Relaxed structures: Co2Ni2SiGe

In Co2Ni2SiGe, every Co atom was replaced by Ru or Ir. Each began in the structure of Co2Ni2SiGe, and the atoms and the lattice relaxed within its symmetry.

Co2Ni2SiGe (P3m1), spin-polarized, unstable to distortion according to a learned potential, relaxed in PBE (VASP):
{"group": "P3m1", "cell": {"a": 3.952, "c": 5.003}, "sites": [["Co", "1a", 0, 0, 0.4953], ["Co", "1b", "1/3", "2/3", 0.7666], ["Ge", "1c", "2/3", "1/3", 0.73], ["Ni", "1a", 0, 0, 0.0037], ["Ni", "1c", "2/3", "1/3", 0.2334], ["Si", "1b", "1/3", "2/3", 0.2711]]}

Ir2Ni2SiGe (P3m1), unstable to distortion according to a learned potential, relaxed in PBE (VASP):
{"group": "P3m1", "cell": {"a": 4.129, "c": 5.308}, "sites": [["Ge", "1c", "2/3", "1/3", 0.7266], ["Ir", "1a", 0, 0, 0.4831], ["Ir", "1b", "1/3", "2/3", 0.7875], ["Ni", "1a", 0, 0, 0.01], ["Ni", "1c", "2/3", "1/3", 0.2344], ["Si", "1b", "1/3", "2/3", 0.2584]]}

Ru2Ni2SiGe (P3m1), held on the lattice of Co2Ni2SiGe, relaxed in PBE (VASP):
{"group": "P3m1", "cell": {"a": 3.952, "c": 5.003}, "sites": [["Ge", "1c", "2/3", "1/3", 0.6974], ["Ni", "1a", 0, 0, 0.0074], ["Ni", "1c", "2/3", "1/3", 0.1945], ["Ru", "1a", 0, 0, 0.4877], ["Ru", "1b", "1/3", "2/3", 0.8182], ["Si", "1b", "1/3", "2/3", 0.2948]]}
